KRbRuS2Cl4 (I-4m2)

KRbRuS2Cl4 was built from Cs2RuO2Cl4 (I4/mmm) by replacing Cs by Rb, then replacing 50% of the Rb by K in an ordered pattern, then replacing O by S.

We optimised the atoms and lattice with plane-wave r2SCAN in our DFT code, keeping the symmetry. We then ran the hybrid HSE06 (VASP) on the result. For comparison we relaxed it with PBEsol (our DFT code).

Computing times, on virtual CPUs of a shared AMD EPYC server
Method | k-points | One run
r2SCAN (our DFT code) | 5×5×5 | 62 s on 1 CPU
PBEsol (our DFT code) | 5×5×5 | 42 s on 1 CPU
SCAN+rVV10 (VASP) | 5×5×5 | not given
r2SCAN+D3(BJ) (our DFT code) | 5×5×5 | 33 s on 1 CPU
B3LYP (our DFT code) | 3×3×3 | 83 s on 1 CPU
HSE06 (VASP) | 3×3×3 | not given
PBEsol+DMFT (w2dynamics) | 6×6×6 | not given
One run is the wall time to compute the 9-atom cell from scratch, at fixed geometry with those k-points, plus any analysis of its bands, orbitals and charges, which differs between methods. DMFT's k-points and times are for primitive cells, which can have fewer atoms, and one run covers its bands and all the iterations of its loop.

A machine-learned potential finds that this structure, once disturbed, distorts and gains at least 13 meV per atom. The formation energy's elemental references include the S8 molecule.

Property | r2SCAN | HSE06 | PBEsol
Band gap (eV) | 0.84 | 1.29 | 0.54
Formation energy (eV/atom) | −1.072 | n/a | −0.917
Volume per atom (Å³) | 25.95 | n/a | 24.44
Harmonic-mean electron mass (m_e) | 1.273 | n/a | 0.806
Highest TO phonon at Γ (cm⁻¹) | 461 | n/a | 451

In r2SCAN the gap is indirect; the valence edge is mainly S p and Cl p; the conduction edge is mainly S p and Ru d. The hybrid B3LYP in our DFT code disagrees on the band gap, giving 1.71 eV. Dynamical mean-field theory (PBEsol+DMFT in w2dynamics; U = 4.8 eV and J = 0.62 eV on Ru d; a static U of 4 eV on Cl p and 3 eV on S p) describes the paramagnet at 600 K. Such results depend on U and J, and a gap is typically 0.6 eV off. The paramagnet is an insulator, whose states are 26% Ru d just below the gap and 28% just above. It has a gap of about 0.8 eV and no large unscreened d moment.

At 0 K, r2SCAN finds it unstable, with imaginary vibration at the zone centre (down to 126i cm⁻¹).

Tetragonal, I-4m2 (No. 119), with a = 7.425 Å, c = 8.470 Å
S 4e (0, 0, 0.253)
Cl 8g (0.232, 0.232, 0)
Ru 2a (0, 0, 0)
K 2c (0, 1/2, 1/4)
Rb 2d (1/2, 0, 1/4)

Ru has 4 Cl at 2.44 and 2 S at 2.15 Å.